Computed properties of Ni4PtAl3 (P4/mmm)

This crystal was modelled from Ni4AuAl3 (P4/mmm) by replacing Au by Pt.

The geometry is from r2SCAN (VASP, 500 eV cutoff) under symmetry constraints. Single-point runs followed with the hybrid HSE06 (VASP) and the hybrid HSE12 (VASP). Values from the machine-learned potential PET-OMat-S follow a separate relaxation.

Computing times, on virtual CPUs of a shared Intel Xeon server
Method | k-points | One run
r2SCAN (VASP) | 9×9×6 | not given
r2SCAN (GPAW) | 9×9×6 | 3.7 min on 8 CPUs
MS-B86bl (VASP) | 9×9×6 | not given
LAK (VASP) | 9×9×6 | not given
HSE06 (VASP) | 8×8×6 | not given
HSE12 (VASP) | 8×8×6 | not given
PET-OMat-S | n/a | under 1 s on 1 CPU
PBEsol+DMFT (w2dynamics) | 12×12×8 | not given
One run is the wall time to compute the 8-atom cell from scratch, at fixed geometry with those k-points, plus any analysis of its bands, orbitals and charges, which differs between methods. HSE06 (VASP) takes its exact exchange from every second k-point along each axis. HSE12 (VASP) takes its exact exchange from every second k-point along each axis. DMFT's k-points and times are for primitive cells, which can have fewer atoms, and one run covers its bands and all the iterations of its loop.

The properties listed below are for a state with no moment on Ni. HSE06 tends to make a metal's bands too wide and its moments too large, so a GGA is often nearer to measurement. HSE12 tends to make a metal's bands too wide and its moments too large, so a GGA is often nearer to measurement. HSE12 is a refit of the screened hybrid HSE06, with more exact exchange. The density of states is a broadened average over interpolated bands, and can be 20% or more from the value at the Fermi level itself.

Formation energy (eV/atom): r2SCAN gives −0.628, PET-OMat-S gives −0.608
Volume per atom (Å³): r2SCAN gives 11.99, PET-OMat-S gives 12.29
Bulk modulus (GPa): PET-OMat-S gives 177
Density of states at E_F (states/eV per atom): r2SCAN gives 0.42, HSE06 gives 0.28, HSE12 gives 0.25

It has no band gap in r2SCAN, and the states at the Fermi level are mainly Ni d. It has none in HSE06 or HSE12 either. The force field EAM has no result, as it relaxes the parent to another structure. Dynamical mean-field theory (PBEsol+DMFT in w2dynamics; U = 8.5 eV and J = 0.93 eV on Ni d) describes the paramagnet at 600 K. Such results depend on U and J. The paramagnet is a Fermi liquid. It has a mass enhancement of 1.3 and no large unscreened d moment.

At 0 K, PET-OMat-S finds no imaginary vibration in a supercell of 64 atoms.

data_Ni4PtAl3
_symmetry_space_group_name_H-M 'P4/mmm'
_symmetry_Int_Tables_number 123
_cell_length_a 3.834
_cell_length_b 3.834
_cell_length_c 6.525
_cell_angle_alpha 90
_cell_angle_beta 90
_cell_angle_gamma 90
loop_
_atom_site_label
_atom_site_fract_x
_atom_site_fract_y
_atom_site_fract_z
Al1 0 0 0.5
Al2 0.5 0.5 0
Al3 0.5 0.5 0.5
Ni1 0 0.5 0.2701
Pt1 0 0 0